Relaxed structures: Pb2BiNbO6

In Pb2BiNbO6, every Pb atom was replaced by Ca, Sr or Ba. Each began in the structure of Pb2BiNbO6, and the atoms and the lattice relaxed within its symmetry.

Pb2BiNbO6 (Amm2), unstable to distortion according to a learned potential, relaxed in r2SCAN+rVV10:
{"group": "Amm2", "cell": {"a": 8.024, "b": 6.401, "c": 6.431}, "sites": [["Bi", "2b", 0.5, 0, 0.4942], ["Nb", "2a", 0, 0, 0.4718], ["O", "4c", 0.2209, 0, 0.5853], ["O", "4d", 0, 0.2301, 0.303], ["O", "4e", 0.5, 0.2035, 0.8029], ["Pb", "4c", 0.2691, 0, 0.9328]]}

Ca2BiNbO6 (Amm2), relaxed in PBE:
{"group": "Amm2", "cell": {"a": 7.419, "b": 6.015, "c": 9.757}, "sites": [["Bi", "2b", 0.5, 0, 0.4873], ["Ca", "4c", 0.2543, 0, 0.8213], ["Nb", "2a", 0, 0, 0.4733], ["O", "4c", 0.2022, 0, 0.5865], ["O", "4d", 0, 0.2438, 0.8681], ["O", "4e", 0.5, 0.2352, 0.8509]]}

Ca2BiNbO6 (Amm2), relaxed in r2SCAN+rVV10:
{"group": "Amm2", "cell": {"a": 7.432, "b": 5.945, "c": 9.335}, "sites": [["Bi", "2b", 0.5, 0, 0.4975], ["Ca", "4c", 0.2551, 0, 0.8265], ["Nb", "2a", 0, 0, 0.4677], ["O", "4c", 0.2015, 0, 0.584], ["O", "4d", 0, 0.2413, 0.8596], ["O", "4e", 0.5, 0.2379, 0.8543]]}

Sr2BiNbO6 (Amm2), relaxed in r2SCAN:
{"group": "Amm2", "cell": {"a": 7.739, "b": 6.125, "c": 9.724}, "sites": [["Bi", "2b", 0.5, 0, 0.5017], ["Nb", "2a", 0, 0, 0.4653], ["O", "4c", 0.1993, 0, 0.5725], ["O", "4d", 0, 0.2491, 0.36], ["O", "4e", 0.5, 0.2475, 0.8659], ["Sr", "4c", 0.2541, 0, 0.8252]]}

Sr2BiNbO6 (Amm2), relaxed in PBE:
{"group": "Amm2", "cell": {"a": 7.736, "b": 6.177, "c": 10.025}, "sites": [["Bi", "2b", 0.5, 0, 0.493], ["Nb", "2a", 0, 0, 0.47], ["O", "4c", 0.1994, 0, 0.5759], ["O", "4d", 0, 0.2479, 0.3668], ["O", "4e", 0.5, 0.2447, 0.861], ["Sr", "4c", 0.2527, 0, 0.8218]]}

Sr2BiNbO6 (Amm2), relaxed in r2SCAN+rVV10:
{"group": "Amm2", "cell": {"a": 7.765, "b": 6.119, "c": 9.436}, "sites": [["Bi", "2b", 0.5, 0, 0.5052], ["Nb", "2a", 0, 0, 0.4631], ["O", "4c", 0.2001, 0, 0.5719], ["O", "4d", 0, 0.2494, 0.355], ["O", "4e", 0.5, 0.2475, 0.8652], ["Sr", "4c", 0.2544, 0, 0.8307]]}

Ba2BiNbO6 (Amm2), unstable to distortion according to a learned potential, relaxed in r2SCAN+rVV10:
{"group": "Amm2", "cell": {"a": 8.261, "b": 6.309, "c": 6.38}, "sites": [["Ba", "4c", 0.2616, 0, 0.9861], ["Bi", "2b", 0.5, 0, 0.5111], ["Nb", "2a", 0, 0, 0.472], ["O", "4c", 0.2161, 0, 0.57], ["O", "4d", 0, 0.2289, 0.2883], ["O", "4e", 0.5, 0.2338, 0.7711]]}

Ca2BiNbO6 (Amm2), held on the lattice of Pb2BiNbO6, relaxed in r2SCAN:
{"group": "Amm2", "cell": {"a": 8.036, "b": 6.402, "c": 6.608}, "sites": [["Bi", "2b", 0.5, 0, 0.5035], ["Ca", "4c", 0.2698, 0, 0.9074], ["Nb", "2a", 0, 0, 0.47], ["O", "4c", 0.2174, 0, 0.5791], ["O", "4d", 0, 0.2372, 0.3114], ["O", "4e", 0.5, 0.2079, 0.8224]]}

Ca2BiNbO6 (Amm2), held on the lattice of Pb2BiNbO6, relaxed in PBE:
{"group": "Amm2", "cell": {"a": 8.058, "b": 6.392, "c": 7.097}, "sites": [["Bi", "2b", 0.5, 0, 0.5004], ["Ca", "4c", 0.2669, 0, 0.8847], ["Nb", "2a", 0, 0, 0.4685], ["O", "4c", 0.2143, 0, 0.5787], ["O", "4d", 0, 0.2426, 0.3272], ["O", "4e", 0.5, 0.2149, 0.8319]]}

Ca2BiNbO6 (Amm2), held on the lattice of Pb2BiNbO6, relaxed in r2SCAN+rVV10:
{"group": "Amm2", "cell": {"a": 8.024, "b": 6.401, "c": 6.431}, "sites": [["Bi", "2b", 0.5, 0, 0.5047], ["Ca", "4c", 0.2704, 0, 0.918], ["Nb", "2a", 0, 0, 0.4701], ["O", "4c", 0.2184, 0, 0.58], ["O", "4d", 0, 0.2349, 0.3028], ["O", "4e", 0.5, 0.2043, 0.8188]]}
